LaNiCuSi (P-6m2)

LaNiCuSi was modelled from SrNiCuSi (P-6m2) by replacing Sr by La.

How was it computed?
The geometry is from r2SCAN (our DFT code, 500 eV cutoff) under symmetry constraints. Values from PBEsol (our DFT code) follow a separate relaxation.

Computing times, on virtual CPUs of a shared Intel Xeon server
Method | k-points | One run
r2SCAN (our DFT code) | 10×10×4 | 1.8 min on 1 CPU
PBEsol (our DFT code) | 10×10×4 | 58 s on 1 CPU
SCAN (VASP) | 10×10×4 | not given
SCAN+rVV10 (VASP) | 10×10×4 | not given
HSE06 (our DFT code) | 8×8×3 | 94 s on 4 CPUs
One run is the wall time to compute the 8-atom cell from scratch, at fixed geometry with those k-points, plus any analysis of its bands, orbitals and charges, which differs between methods.

The properties listed below are for a state with no moment on Ni. The resistivity is only the part that phonons cause in a perfect, ordered crystal, by the Boltzmann equation with harmonic phonons and no thermal expansion. In tests, half of 74 compounds measured 1.1 to 2 times r2SCAN's value, or 1.2 to 2.1 times PBEsol's, in part from their defects. A quarter measured more, carbides often several times as much, and a few about a third less than was computed. The mean over directions is the inverse of the mean conductivity, and is near a polycrystal's value.

Where are the atoms?
data_LaNiCuSi
_symmetry_space_group_name_H-M 'P-6m2'
_symmetry_Int_Tables_number 187
_cell_length_a 4.069
_cell_length_b 4.069
_cell_length_c 10.1
_cell_angle_alpha 90
_cell_angle_beta 90
_cell_angle_gamma 120
loop_
_atom_site_label
_atom_site_fract_x
_atom_site_fract_y
_atom_site_fract_z
Si1 0.3333 0.6667 0.2667
Ni1 0.6667 0.3333 0.2821
Cu1 0 0 0.2024
La1 0.6667 0.3333 0
La2 0 0 0.5

What does the calculation predict?
Formation energy (eV/atom): r2SCAN gives −0.531, PBEsol gives −0.539
Volume per atom (Å³): r2SCAN gives 18.10, PBEsol gives 17.61
Resistivity from phonons at 300 K (mean over directions), in μΩ cm: r2SCAN gives 48.8, PBEsol gives 42.9
Bulk modulus (GPa): PBEsol gives 103

It has no band gap in r2SCAN. It has none in HSE06 either.

What is known of its stability?
At 0 K, r2SCAN finds no imaginary vibration in a supercell of 256 atoms.